Relaxed structures: TiNiZnIn

One point defect at a time was put into TiNiZnIn: Ni vacancy; Ti-on-Ni antisite; Zn vacancy. The perfect cell has 32 atoms. Its lattice was held, and the atoms relaxed.

TiNiZnIn (F-43m), relaxed in PBEsol (VASP):
{"group": "F-43m", "cell": {"a": 6.184}, "sites": [["In", "4b", 0, 0, 0.5], ["Ni", "4d", 0.25, 0.25, 0.75], ["Ti", "4a", 0, 0, 0], ["Zn", "4c", 0.25, 0.25, 0.25]]}

A neutral Ni vacancy in TiNiZnIn (F-43m), 32-atom cell, relaxed in r2SCAN (VASP):
{"group": "F-43m", "cell": {"a": 12.444}, "sites": [["In", "16e", 0.125, 0.125, 0.375], ["In", "16e", 0.1276, 0.1276, 0.8724], ["Ni", "4c", 0.25, 0.25, 0.25], ["Ni", "24f", 0, 0, 0.2486], ["Ti", "16e", 0.1242, 0.1242, 0.1242], ["Ti", "16e", 0.1253, 0.1253, 0.6253], ["Zn", "4a", 0, 0, 0], ["Zn", "4b", 0, 0, 0.5], ["Zn", "24g", 0.0001, 0.25, 0.75]]}

A neutral Ni vacancy in TiNiZnIn (F-43m), 32-atom cell, relaxed in PBEsol (VASP):
{"group": "F-43m", "cell": {"a": 12.367}, "sites": [["In", "16e", 0.1249, 0.1249, 0.3751], ["In", "16e", 0.1282, 0.1282, 0.8718], ["Ni", "4c", 0.25, 0.25, 0.25], ["Ni", "24f", 0, 0, 0.248], ["Ti", "16e", 0.124, 0.124, 0.124], ["Ti", "16e", 0.1251, 0.1251, 0.6251], ["Zn", "4a", 0, 0, 0], ["Zn", "4b", 0, 0, 0.5], ["Zn", "24g", 0.0004, 0.25, 0.25]]}

A neutral Ti-on-Ni antisite in TiNiZnIn (F-43m), 32-atom cell, relaxed in r2SCAN (VASP):
{"group": "F-43m", "cell": {"a": 12.444}, "sites": [["In", "16e", 0.1218, 0.1218, 0.8782], ["In", "16e", 0.1265, 0.1265, 0.3735], ["Ni", "4c", 0.25, 0.25, 0.25], ["Ni", "24f", 0, 0, 0.2497], ["Ti", "4d", 0.25, 0.25, 0.75], ["Ti", "16e", 0.1202, 0.1202, 0.6202], ["Ti", "16e", 0.126, 0.126, 0.126], ["Zn", "4a", 0, 0, 0], ["Zn", "4b", 0, 0, 0.5], ["Zn", "24g", 0.0065, 0.25, 0.75]]}

A neutral Ti-on-Ni antisite in TiNiZnIn (F-43m), 32-atom cell, relaxed in PBEsol (VASP):
{"group": "F-43m", "cell": {"a": 12.367}, "sites": [["In", "16e", 0.1217, 0.1217, 0.8783], ["In", "16e", 0.1264, 0.1264, 0.3736], ["Ni", "4c", 0.25, 0.25, 0.25], ["Ni", "24f", 0, 0, 0.25], ["Ti", "4d", 0.25, 0.25, 0.75], ["Ti", "16e", 0.1205, 0.1205, 0.6205], ["Ti", "16e", 0.1261, 0.1261, 0.1261], ["Zn", "4a", 0, 0, 0], ["Zn", "4b", 0, 0, 0.5], ["Zn", "24g", 0.0066, 0.25, 0.75]]}

A neutral Zn vacancy in TiNiZnIn (F-43m), 32-atom cell, relaxed in r2SCAN (VASP):
{"group": "F-43m", "cell": {"a": 12.444}, "sites": [["In", "16e", 0.1191, 0.1191, 0.8809], ["In", "16e", 0.1258, 0.1258, 0.3742], ["Ni", "4c", 0.25, 0.25, 0.25], ["Ni", "4d", 0.25, 0.25, 0.75], ["Ni", "24f", 0, 0, 0.251], ["Ti", "16e", 0.1207, 0.1207, 0.1207], ["Ti", "16e", 0.1259, 0.1259, 0.6259], ["Zn", "4b", 0, 0, 0.5], ["Zn", "24g", 0.0012, 0.25, 0.75]]}

A neutral Zn vacancy in TiNiZnIn (F-43m), 32-atom cell, relaxed in PBEsol (VASP):
{"group": "F-43m", "cell": {"a": 12.367}, "sites": [["In", "16e", 0.1182, 0.1182, 0.8818], ["In", "16e", 0.1259, 0.1259, 0.3741], ["Ni", "4c", 0.25, 0.25, 0.25], ["Ni", "4d", 0.25, 0.25, 0.75], ["Ni", "24f", 0, 0, 0.2518], ["Ti", "16e", 0.121, 0.121, 0.121], ["Ti", "16e", 0.1259, 0.1259, 0.6259], ["Zn", "4b", 0, 0, 0.5], ["Zn", "24g", 0.0019, 0.25, 0.75]]}
